Relaxed structures: Sc6CuTe2

One point defect at a time was put into Sc6CuTe2: Sc vacancy (11-fold site); Te vacancy; Cu-on-Te antisite. The perfect cell has 27 atoms. Its lattice was held, and the atoms relaxed.

A neutral Sc vacancy (11-fold site) in Sc6CuTe2 (P-62m), 27-atom cell, relaxed in r2SCAN:
26
Lattice="-3.8841 6.7275 3.7756 -3.8841 -6.7275 3.7756 7.7683 0 3.7756" pbc="T T T"
Sc -1.867 0 1.928
Cu 0.107 0 3.735
Cu 7.604 0 3.74
Sc -1.507 -2.608 3.771
Sc -1.507 2.608 3.771
Sc 3.054 0 3.893
Sc -2.945 -5.093 5.565
Sc -1.884 0 5.628
Sc -2.945 5.093 5.565
Te -0.006 -4.484 5.654
Te 3.891 -2.256 5.668
Te -3.879 -2.226 5.676
Sc 0.925 -1.614 5.721
Sc 0.925 1.614 5.721
Te -3.879 2.226 5.676
Te 3.891 2.256 5.668
Te -0.006 4.484 5.654
Sc 3.109 0 7.444
Sc -1.496 -2.7 7.543
Sc -1.496 2.7 7.543
Sc 2.36 -4.057 7.564
Cu -0.057 0 7.612
Sc 2.36 4.057 7.564
Sc -1.946 0 9.422
Sc 0.941 -1.624 9.482
Sc 0.941 1.624 9.482

A neutral Sc vacancy (11-fold site) in Sc6CuTe2 (P-62m), 27-atom cell, relaxed in PBEsol:
26
Lattice="-3.8516 6.6711 3.7034 -3.8516 -6.6711 3.7034 7.7031 0 3.7034" pbc="T T T"
Sc -1.881 0 1.896
Sc -1.503 -2.598 3.706
Cu 0.068 0 3.68
Cu 7.543 0 3.675
Sc -1.503 2.598 3.706
Sc 3.06 0 3.807
Sc -2.908 -5.05 5.477
Te 0 -4.449 5.545
Sc -1.899 0 5.543
Te 0 4.449 5.545
Sc -2.908 5.05 5.477
Te -3.846 -2.219 5.566
Te 3.863 -2.243 5.559
Sc 0.931 -1.616 5.598
Sc 0.931 1.616 5.598
Te -3.846 2.219 5.566
Te 3.863 2.243 5.559
Sc 3.089 0 7.31
Sc 2.335 -4.019 7.413
Sc -1.495 -2.688 7.399
Cu -0.037 0 7.449
Sc -1.495 2.688 7.399
Sc 2.335 4.019 7.413
Sc -1.942 0 9.217
Sc 0.947 -1.612 9.295
Sc 0.947 1.612 9.295

A neutral Te vacancy in Sc6CuTe2 (P-62m), 27-atom cell, relaxed in r2SCAN:
{"group": "R3", "cell": {"a": 13.455, "c": 11.327}, "sites": [["Cu", "9b", 0.0035, 0.67, 0], ["Sc", "9b", 0.0788, 0.8263, 0.5015], ["Sc", "9b", 0.0802, 0.5854, 0.4976], ["Sc", "9b", 0.0808, 0.8317, 0.1677], ["Sc", "9b", 0.2002, 0.4623, 0.0001], ["Sc", "9b", 0.201, 0.4645, 0.6669], ["Sc", "9b", 0.2011, 0.0693, 0.6664], ["Te", "3a", 0, 0, 0.4943], ["Te", "3a", 0, 0, 0.8381], ["Te", "9b", 0.0002, 0.3352, 0.1667]]}

A neutral Te vacancy in Sc6CuTe2 (P-62m), 27-atom cell, relaxed in PBEsol:
{"group": "R3", "cell": {"a": 13.342, "c": 11.11}, "sites": [["Cu", "9b", 0.0037, 0.6697, 0], ["Sc", "9b", 0.0796, 0.8277, 0.5019], ["Sc", "9b", 0.0806, 0.5847, 0.4975], ["Sc", "9b", 0.0813, 0.8325, 0.1674], ["Sc", "9b", 0.1998, 0.4634, 0.9999], ["Sc", "9b", 0.2006, 0.4654, 0.6672], ["Sc", "9b", 0.2008, 0.0685, 0.6664], ["Te", "3a", 0, 0, 0.4947], ["Te", "3a", 0, 0, 0.8376], ["Te", "9b", 0.0002, 0.3348, 0.1668]]}

A neutral Cu-on-Te antisite in Sc6CuTe2 (P-62m), 27-atom cell, relaxed in r2SCAN:
{"group": "R3", "cell": {"a": 13.455, "c": 11.327}, "sites": [["Cu", "3a", 0, 0, 0.166], ["Cu", "9b", 0.0027, 0.6676, 0.0002], ["Sc", "9b", 0.0797, 0.5863, 0.1697], ["Sc", "9b", 0.0805, 0.8341, 0.1659], ["Sc", "9b", 0.081, 0.8293, 0.8316], ["Sc", "9b", 0.1982, 0.0688, 0.0058], ["Sc", "9b", 0.1994, 0.07, 0.3274], ["Sc", "9b", 0.2, 0.0697, 0.6668], ["Te", "3a", 0, 0, 0.4957], ["Te", "3a", 0, 0, 0.8368], ["Te", "9b", 0.0005, 0.3358, 0.1665]]}

A neutral Cu-on-Te antisite in Sc6CuTe2 (P-62m), 27-atom cell, relaxed in PBEsol:
{"group": "R3", "cell": {"a": 13.342, "c": 11.11}, "sites": [["Cu", "3a", 0, 0, 0.1657], ["Cu", "9b", 0.003, 0.6673, 0.0002], ["Sc", "9b", 0.0805, 0.5858, 0.1702], ["Sc", "9b", 0.0806, 0.834, 0.1657], ["Sc", "9b", 0.0814, 0.5849, 0.498], ["Sc", "9b", 0.1979, 0.0673, 0.0052], ["Sc", "9b", 0.1986, 0.0682, 0.3275], ["Sc", "9b", 0.1997, 0.0685, 0.6672], ["Te", "3a", 0, 0, 0.4962], ["Te", "3a", 0, 0, 0.8366], ["Te", "9b", 0.0006, 0.3355, 0.1665]]}
